Relaxed structures: W2Rh9Zn

The amount of Pd in W2Rh9Zn was varied, by putting it in place of one Rh atom (site 4 of 4) in cells of 24 and 12 atoms. In each cell the atoms and the lattice relaxed.

W2Rh9Zn (P4/mmm), relaxed in PBEsol (our DFT code):
{"group": "P4/mmm", "cell": {"a": 3.808, "c": 11.407}, "sites": [["Rh", "1c", 0.5, 0.5, 0], ["Rh", "2e", 0, 0.5, 0.5], ["Rh", "2h", 0.5, 0.5, 0.3355], ["Rh", "4i", 0, 0.5, 0.1703], ["W", "2g", 0, 0, 0.3265], ["Zn", "1a", 0, 0, 0]]}

W2Rh9Zn (P4/mmm), relaxed in optB86b-vdW (VASP):
{"group": "P4/mmm", "cell": {"a": 3.829, "c": 11.474}, "sites": [["Rh", "1c", 0.5, 0.5, 0], ["Rh", "2e", 0, 0.5, 0.5], ["Rh", "2h", 0.5, 0.5, 0.3359], ["Rh", "4i", 0, 0.5, 0.1709], ["W", "2g", 0, 0, 0.3264], ["Zn", "1a", 0, 0, 0]]}

W2Rh9Zn (P4/mmm), relaxed in r2SCAN+SOC (our DFT code):
{"group": "P4/mmm", "cell": {"a": 3.828, "c": 11.451}, "sites": [["Rh", "1c", 0.5, 0.5, 0], ["Rh", "2e", 0, 0.5, 0.5], ["Rh", "2h", 0.5, 0.5, 0.3357], ["Rh", "4i", 0, 0.5, 0.1705], ["W", "2g", 0, 0, 0.3261], ["Zn", "1a", 0, 0, 0]]}

W2Rh9Zn (P4/mmm), relaxed in HSE06 (our DFT code):
{"group": "P4/mmm", "cell": {"a": 3.814, "c": 11.394}, "sites": [["Rh", "1c", 0.5, 0.5, 0], ["Rh", "2e", 0, 0.5, 0.5], ["Rh", "2h", 0.5, 0.5, 0.3362], ["Rh", "4i", 0, 0.5, 0.1713], ["W", "2g", 0, 0, 0.3252], ["Zn", "1a", 0, 0, 0]]}

Pd substituting for Rh (site 4 of 4) in W2Rh9Zn (P4/mmm), 5.56% Pd, relaxed in r2SCAN (our DFT code):
24
Lattice="-3.8182 3.8377 0 -3.8182 -3.8377 0 3.8182 0 11.4766" pbc="T T T"
Pd -3.818 -1.919 1.913
Rh -5.727 0 1.963
Rh -1.909 0 1.963
Rh -3.818 1.919 1.967
W -3.818 0.036 3.767
W 0 -0.036 3.767
Rh -1.914 -1.919 3.861
Rh -1.904 1.919 3.861
Rh -1.909 0 5.741
Rh 1.909 0 5.741
Rh -3.818 1.919 5.725
Rh 0 1.919 5.743
Rh -1.904 -1.919 7.622
Rh -1.915 1.919 7.622
W -3.818 -0.007 7.742
W 0 0.007 7.742
Rh 0 -1.919 9.52
Rh -1.909 0 9.513
Rh 1.909 0 9.513
Rh 0 1.919 9.517
Zn 0 -3.83 11.472
Zn 0 -0.008 11.472
Rh -1.877 1.919 11.464
Rh 1.877 1.919 11.464

Pd substituting for Rh (site 4 of 4) in W2Rh9Zn (P4/mmm), 5.56% Pd, relaxed in PBEsol (our DFT code):
24
Lattice="-3.8004 3.817 0 -3.8004 -3.817 0 3.8004 0 11.4303" pbc="T T T"
Pd -3.8 -1.908 1.908
Rh -5.701 0 1.951
Rh -1.9 0 1.951
Rh -3.8 1.908 1.956
Rh -1.904 -1.908 3.842
W -3.8 0.032 3.755
W 0 -0.032 3.755
Rh -1.897 1.908 3.842
Rh -1.9 0 5.717
Rh 1.9 0 5.717
Rh -3.8 1.908 5.703
Rh 0 1.908 5.719
Rh -1.896 -1.908 7.594
Rh -1.905 1.908 7.594
W -3.8 -0.006 7.705
W 0 0.006 7.705
Rh 0 -1.908 9.484
Rh -1.9 0 9.478
Rh 1.9 0 9.478
Rh 0 1.908 9.481
Zn 0 -3.808 11.426
Zn 0 -0.009 11.426
Rh -1.869 1.908 11.419
Rh 1.869 1.908 11.419

Pd substituting for Rh (site 4 of 4) in W2Rh9Zn (P4/mmm), 5.56% Pd, relaxed in r2SCAN+SOC (our DFT code):
24
Lattice="-3.8191 3.838 0 -3.8191 -3.838 0 3.8191 0 11.4754" pbc="T T T"
Pd -3.819 -1.919 1.912
Rh -5.729 0 1.961
Rh -1.91 0 1.961
Rh -3.819 1.919 1.966
W -3.819 0.035 3.768
W 0 -0.035 3.768
Rh -1.914 -1.919 3.859
Rh -1.905 1.919 3.859
Rh -1.91 0 5.74
Rh 1.91 0 5.74
Rh -3.819 1.919 5.725
Rh 0 1.919 5.742
Rh -1.904 -1.919 7.623
Rh -1.915 1.919 7.623
W -3.819 -0.006 7.74
W 0 0.006 7.74
Rh 0 -1.919 9.52
Rh -1.91 0 9.512
Rh 1.91 0 9.512
Rh 0 1.919 9.517
Zn 0 -3.83 11.47
Zn 0 -0.008 11.47
Rh -1.878 1.919 11.463
Rh 1.878 1.919 11.463

Pd substituting for Rh (site 4 of 4) in W2Rh9Zn (P4/mmm), 5.56% Pd, relaxed in HSE06 (our DFT code):
24
Lattice="-3.8022 3.8239 0 -3.8022 -3.8239 0 3.8022 0 11.4323" pbc="T T T"
Pd -3.802 -1.912 1.915
Rh -5.703 0 1.965
Rh -1.901 0 1.965
Rh -3.802 1.912 1.972
Rh -1.901 -1.912 3.849
W -3.802 0.041 3.75
W 0 -0.041 3.75
Rh -1.902 1.912 3.849
Rh -1.901 0 5.718
Rh 1.901 0 5.718
Rh -3.802 1.912 5.701
Rh 0 1.912 5.717
Rh -1.897 -1.912 7.587
Rh -1.906 1.912 7.587
W -3.802 -0.009 7.722
W 0 0.009 7.722
Rh 0 -1.912 9.472
Rh -1.901 0 9.463
Rh 1.901 0 9.463
Rh 0 1.912 9.475
Zn 0 -3.82 11.426
Zn 0 -0.004 11.426
Rh -1.874 1.912 11.419
Rh 1.874 1.912 11.419

Pd substituting for Rh (site 4 of 4) in W2Rh9Zn (P4/mmm), 11.1% Pd, relaxed in r2SCAN (our DFT code):
12
Lattice="3.8087 0 0 0 3.8422 0 0 0 11.5212" pbc="T T T"
Pd 0 1.921 1.924
Rh 1.904 0 1.976
W 0 0 3.811
Rh 1.904 1.921 3.887
Rh 1.904 0 5.766
Rh 0 1.921 5.754
Rh 1.904 1.921 7.652
W 0 0 7.778
Rh 1.904 0 9.54
Rh 0 1.921 9.556
Zn 0 0 11.51
Rh 1.904 1.921 11.493

Pd substituting for Rh (site 4 of 4) in W2Rh9Zn (P4/mmm), 11.1% Pd, relaxed in PBEsol (our DFT code):
12
Lattice="3.7927 0 0 0 3.8218 0 0 0 11.466" pbc="T T T"
Pd 0 1.911 1.917
Rh 1.896 0 1.962
W 0 0 3.793
Rh 1.896 1.911 3.865
Rh 1.896 0 5.738
Rh 0 1.911 5.726
Rh 1.896 1.911 7.618
W 0 0 7.733
Rh 1.896 0 9.5
Rh 0 1.911 9.512
Rh 1.896 1.911 11.441
Zn 0 0 11.456

Pd substituting for Rh (site 4 of 4) in W2Rh9Zn (P4/mmm), 11.1% Pd, relaxed in optB86b-vdW (VASP):
12
Lattice="3.8123 0 0 0 3.8431 0 0 0 11.537" pbc="T T T"
Pd 0 1.922 1.932
Rh 1.906 0 1.982
W 0 0 3.819
Rh 1.906 1.922 3.894
Rh 1.906 0 5.774
Rh 0 1.922 5.761
Rh 1.906 1.922 7.661
W 0 0 7.783
Rh 1.906 0 9.551
Rh 0 1.922 9.565
Zn 0 0 11.527
Rh 1.906 1.922 11.51

Pd substituting for Rh (site 4 of 4) in W2Rh9Zn (P4/mmm), 11.1% Pd, relaxed in r2SCAN+SOC (our DFT code):
12
Lattice="3.8097 0 0 0 3.8429 0 0 0 11.5184" pbc="T T T"
Pd 0 1.921 1.923
Rh 1.905 0 1.975
W 0 0 3.811
Rh 1.905 1.921 3.885
Rh 1.905 0 5.765
Rh 0 1.921 5.752
Rh 1.905 1.921 7.651
W 0 0 7.774
Rh 1.905 0 9.539
Rh 0 1.921 9.555
Zn 0 0 11.508
Rh 1.905 1.921 11.491

Pd substituting for Rh (site 4 of 4) in W2Rh9Zn (P4/mmm), 11.1% Pd, relaxed in HSE06 (our DFT code):
12
Lattice="3.792 0 0 0 3.8284 0 0 0 11.4788" pbc="T T T"
Pd 0 1.914 1.923
Rh 1.896 0 1.978
W 0 0 3.796
Rh 1.896 1.914 3.878
Rh 1.896 0 5.743
Rh 0 1.914 5.732
Rh 1.896 1.914 7.619
W 0 0 7.759
Rh 1.896 0 9.494
Rh 0 1.914 9.514
Rh 1.896 1.914 11.45
Zn 0 0 11.466
